Relaxed structures: W2Mo2S5Te3

A uniaxial stress strained W2Mo2S5Te3 along [11-20]. Positive strain is tensile. Indices refer to the conventional cell of the ordered crystal (P3m1). The atoms and the rest of the lattice relaxed, so that the only stress is the imposed one.

W2Mo2S5Te3 (P3m1), relaxed in rev-vdW-DF2 (VASP):
{"group": "P3m1", "cell": {"a": 3.299, "c": 25.925}, "sites": [["Mo", "1b", "1/3", "2/3", 0.117], ["Mo", "1c", "2/3", "1/3", 0.8622], ["S", "1b", "1/3", "2/3", 0.315], ["S", "1b", "1/3", "2/3", 0.8047], ["S", "1c", "2/3", "1/3", 0.0594], ["S", "1c", "2/3", "1/3", 0.5714], ["S", "1c", "2/3", "1/3", 0.6899], ["Te", "1b", "1/3", "2/3", 0.448], ["Te", "1b", "1/3", "2/3", 0.9369], ["Te", "1c", "2/3", "1/3", 0.1917], ["W", "1b", "1/3", "2/3", 0.6305], ["W", "1c", "2/3", "1/3", 0.3731]]}

W2Mo2S5Te3 (P3m1), relaxed in BEEF-vdW (VASP):
{"group": "P3m1", "cell": {"a": 3.325, "c": 27.288}, "sites": [["Mo", "1b", "1/3", "2/3", 0.1177], ["Mo", "1c", "2/3", "1/3", 0.8642], ["S", "1b", "1/3", "2/3", 0.3176], ["S", "1b", "1/3", "2/3", 0.8095], ["S", "1c", "2/3", "1/3", 0.063], ["S", "1c", "2/3", "1/3", 0.5732], ["S", "1c", "2/3", "1/3", 0.6854], ["Te", "1b", "1/3", "2/3", 0.4438], ["Te", "1b", "1/3", "2/3", 0.9351], ["Te", "1c", "2/3", "1/3", 0.1886], ["W", "1b", "1/3", "2/3", 0.6293], ["W", "1c", "2/3", "1/3", 0.3727]]}

W2Mo2S5Te3 (P3m1), -0.8% uniaxial strain along [11-20], relaxed in r2SCAN+D3(BJ) (VASP):
{"group": "Cm", "cell": {"a": 5.718, "b": 3.27, "c": 25.996, "beta": 90.0}, "sites": [["Mo", "2a", 0.1667, 0.5, 0.1171], ["Mo", "2a", 0.3333, 0, 0.8622], ["S", "2a", 0.1659, 0.5, 0.8051], ["S", "2a", 0.1659, 0.5, 0.3157], ["S", "2a", 0.334, 0, 0.6895], ["S", "2a", 0.334, 0, 0.06], ["S", "2a", 0.334, 0, 0.5722], ["Te", "2a", 0.166, 0.5, 0.9361], ["Te", "2a", 0.1661, 0.5, 0.4472], ["Te", "2a", 0.3339, 0, 0.191], ["W", "2a", 0.1669, 0.5, 0.6308], ["W", "2a", 0.3333, 0, 0.3731]]}

W2Mo2S5Te3 (P3m1), -0.8% uniaxial strain along [11-20], relaxed in rev-vdW-DF2 (VASP):
{"group": "Cm", "cell": {"a": 5.724, "b": 3.273, "c": 25.962, "beta": 90.0}, "sites": [["Mo", "2a", 0.1666, 0.5, 0.1171], ["Mo", "2a", 0.3333, 0, 0.8622], ["S", "2a", 0.1659, 0.5, 0.3149], ["S", "2a", 0.1659, 0.5, 0.8046], ["S", "2a", 0.334, 0, 0.0594], ["S", "2a", 0.334, 0, 0.6899], ["S", "2a", 0.3341, 0, 0.5714], ["Te", "2a", 0.166, 0.5, 0.937], ["Te", "2a", 0.166, 0.5, 0.4481], ["Te", "2a", 0.3339, 0, 0.1918], ["W", "2a", 0.1669, 0.5, 0.6305], ["W", "2a", 0.3333, 0, 0.3731]]}

W2Mo2S5Te3 (P3m1), -0.8% uniaxial strain along [11-20], relaxed in BEEF-vdW (VASP):
{"group": "Cm", "cell": {"a": 5.768, "b": 3.298, "c": 27.326, "beta": 90.01}, "sites": [["Mo", "2a", 0.1667, 0.5, 0.8823], ["Mo", "2a", 0.3341, 0, 0.1359], ["S", "2a", 0.1665, 0.5, 0.6824], ["S", "2a", 0.1667, 0.5, 0.1906], ["S", "2a", 0.3327, 0, 0.3145], ["S", "2a", 0.3327, 0, 0.4268], ["S", "2a", 0.3341, 0, 0.9371], ["Te", "2a", 0.1665, 0.5, 0.5561], ["Te", "2a", 0.1667, 0.5, 0.0649], ["Te", "2a", 0.3339, 0, 0.8113], ["W", "2a", 0.1656, 0.5, 0.3707], ["W", "2a", 0.3338, 0, 0.6273]]}

W2Mo2S5Te3 (P3m1), -1.6% uniaxial strain along [11-20], relaxed in r2SCAN+D3(BJ) (VASP):
{"group": "Cm", "cell": {"a": 5.727, "b": 3.243, "c": 26.027, "beta": 90.0}, "sites": [["Mo", "2a", 0.1666, 0.5, 0.1171], ["Mo", "2a", 0.3332, 0, 0.8621], ["S", "2a", 0.1651, 0.5, 0.805], ["S", "2a", 0.1651, 0.5, 0.3156], ["S", "2a", 0.3346, 0, 0.0599], ["S", "2a", 0.3348, 0, 0.6895], ["S", "2a", 0.3348, 0, 0.5722], ["Te", "2a", 0.1653, 0.5, 0.9361], ["Te", "2a", 0.1654, 0.5, 0.4473], ["Te", "2a", 0.3345, 0, 0.1911], ["W", "2a", 0.1673, 0.5, 0.6308], ["W", "2a", 0.3332, 0, 0.3731]]}

W2Mo2S5Te3 (P3m1), -1.6% uniaxial strain along [11-20], relaxed in rev-vdW-DF2 (VASP):
{"group": "Cm", "cell": {"a": 5.733, "b": 3.247, "c": 25.997, "beta": 90.0}, "sites": [["Mo", "2a", 0.1664, 0.5, 0.1171], ["Mo", "2a", 0.3335, 0, 0.8622], ["S", "2a", 0.1651, 0.5, 0.3149], ["S", "2a", 0.1653, 0.5, 0.8046], ["S", "2a", 0.3346, 0, 0.0593], ["S", "2a", 0.3347, 0, 0.5713], ["S", "2a", 0.3347, 0, 0.6899], ["Te", "2a", 0.1654, 0.5, 0.4482], ["Te", "2a", 0.1656, 0.5, 0.9371], ["Te", "2a", 0.3344, 0, 0.1919], ["W", "2a", 0.167, 0.5, 0.6305], ["W", "2a", 0.3333, 0, 0.3731]]}

W2Mo2S5Te3 (P3m1), -1.6% uniaxial strain along [11-20], relaxed in BEEF-vdW (VASP):
{"group": "Cm", "cell": {"a": 5.777, "b": 3.272, "c": 27.361, "beta": 90.01}, "sites": [["Mo", "2a", 0.1669, 0.5, 0.8823], ["Mo", "2a", 0.3343, 0, 0.1359], ["S", "2a", 0.1657, 0.5, 0.6824], ["S", "2a", 0.1663, 0.5, 0.1907], ["S", "2a", 0.3329, 0, 0.3145], ["S", "2a", 0.3331, 0, 0.4269], ["S", "2a", 0.335, 0, 0.9371], ["Te", "2a", 0.1657, 0.5, 0.556], ["Te", "2a", 0.1663, 0.5, 0.0649], ["Te", "2a", 0.3347, 0, 0.8112], ["W", "2a", 0.1654, 0.5, 0.3708], ["W", "2a", 0.3337, 0, 0.6273]]}

W2Mo2S5Te3 (P3m1), -2.4% uniaxial strain along [11-20], relaxed in r2SCAN+D3(BJ) (VASP):
{"group": "Cm", "cell": {"a": 5.736, "b": 3.217, "c": 26.06, "beta": 90.0}, "sites": [["Mo", "2a", 0.1668, 0.5, 0.1171], ["Mo", "2a", 0.3331, 0, 0.8621], ["S", "2a", 0.1643, 0.5, 0.3156], ["S", "2a", 0.1644, 0.5, 0.8049], ["S", "2a", 0.3354, 0, 0.5721], ["S", "2a", 0.3354, 0, 0.6896], ["S", "2a", 0.3355, 0, 0.0599], ["Te", "2a", 0.1647, 0.5, 0.4474], ["Te", "2a", 0.1647, 0.5, 0.9362], ["Te", "2a", 0.3352, 0, 0.1912], ["W", "2a", 0.1674, 0.5, 0.6308], ["W", "2a", 0.3331, 0, 0.3732]]}

W2Mo2S5Te3 (P3m1), -2.4% uniaxial strain along [11-20], relaxed in rev-vdW-DF2 (VASP):
{"group": "Cm", "cell": {"a": 5.741, "b": 3.22, "c": 26.031, "beta": 90.0}, "sites": [["Mo", "2a", 0.1665, 0.5, 0.117], ["Mo", "2a", 0.3332, 0, 0.8622], ["S", "2a", 0.1643, 0.5, 0.3148], ["S", "2a", 0.1643, 0.5, 0.8045], ["S", "2a", 0.3353, 0, 0.0592], ["S", "2a", 0.3357, 0, 0.5713], ["S", "2a", 0.3357, 0, 0.69], ["Te", "2a", 0.1646, 0.5, 0.9371], ["Te", "2a", 0.1647, 0.5, 0.4483], ["Te", "2a", 0.3351, 0, 0.192], ["W", "2a", 0.1675, 0.5, 0.6305], ["W", "2a", 0.3332, 0, 0.3731]]}

W2Mo2S5Te3 (P3m1), -2.4% uniaxial strain along [11-20], relaxed in BEEF-vdW (VASP):
{"group": "Cm", "cell": {"a": 5.786, "b": 3.245, "c": 27.386, "beta": 90.02}, "sites": [["Mo", "2a", 0.168, 0.5, 0.1178], ["Mo", "2a", 0.3331, 0, 0.864], ["S", "2a", 0.1635, 0.5, 0.3175], ["S", "2a", 0.1643, 0.5, 0.8092], ["S", "2a", 0.3349, 0, 0.573], ["S", "2a", 0.335, 0, 0.6855], ["S", "2a", 0.3366, 0, 0.0629], ["Te", "2a", 0.164, 0.5, 0.4441], ["Te", "2a", 0.1647, 0.5, 0.9352], ["Te", "2a", 0.3366, 0, 0.1889], ["W", "2a", 0.1669, 0.5, 0.6292], ["W", "2a", 0.3324, 0, 0.3728]]}

W2Mo2S5Te3 (P3m1), -2.4% uniaxial strain along [11-20], other dimensions held, relaxed in r2SCAN+D3(BJ) (VASP):
{"group": "Cm", "cell": {"a": 5.709, "b": 3.217, "c": 25.96, "beta": 90.0}, "sites": [["Mo", "2a", 0.1668, 0.5, 0.8829], ["Mo", "2a", "1/3", 0, 0.1379], ["S", "2a", 0.1645, 0.5, 0.6847], ["S", "2a", 0.1649, 0.5, 0.1954], ["S", "2a", 0.335, 0, 0.3102], ["S", "2a", 0.335, 0, 0.4282], ["S", "2a", 0.3352, 0, 0.9404], ["Te", "2a", 0.1648, 0.5, 0.5522], ["Te", "2a", 0.1652, 0.5, 0.0635], ["Te", "2a", 0.335, 0, 0.8084], ["W", "2a", 0.1672, 0.5, 0.3693], ["W", "2a", 0.333, 0, 0.6268]]}

W2Mo2S5Te3 (P3m1), -2.4% uniaxial strain along [11-20], other dimensions held, relaxed in rev-vdW-DF2 (VASP):
{"group": "Cm", "cell": {"a": 5.715, "b": 3.22, "c": 25.925, "beta": 90.0}, "sites": [["Mo", "2a", 0.1666, 0.5, 0.883], ["Mo", "2a", 0.3331, 0, 0.1379], ["S", "2a", 0.1646, 0.5, 0.1959], ["S", "2a", 0.1646, 0.5, 0.6855], ["S", "2a", 0.3351, 0, 0.9411], ["S", "2a", 0.3354, 0, 0.3097], ["S", "2a", 0.3354, 0, 0.4291], ["Te", "2a", 0.1648, 0.5, 0.0625], ["Te", "2a", 0.1649, 0.5, 0.5513], ["Te", "2a", 0.3349, 0, 0.8077], ["W", "2a", 0.1674, 0.5, 0.3695], ["W", "2a", 0.3332, 0, 0.6269]]}

W2Mo2S5Te3 (P3m1), -2.4% uniaxial strain along [11-20], other dimensions held, relaxed in BEEF-vdW (VASP):
{"group": "Cm", "cell": {"a": 5.759, "b": 3.245, "c": 27.282, "beta": 90.0}, "sites": [["Mo", "2a", 0.1675, 0.5, 0.8826], ["Mo", "2a", 0.3355, 0, 0.1361], ["S", "2a", 0.1635, 0.5, 0.6826], ["S", "2a", 0.167, 0.5, 0.1912], ["S", "2a", 0.3332, 0, 0.4272], ["S", "2a", 0.3332, 0, 0.314], ["S", "2a", 0.3359, 0, 0.9377], ["Te", "2a", 0.1638, 0.5, 0.5553], ["Te", "2a", 0.1672, 0.5, 0.0646], ["Te", "2a", 0.3357, 0, 0.811], ["W", "2a", 0.1654, 0.5, 0.3706], ["W", "2a", 0.332, 0, 0.627]]}
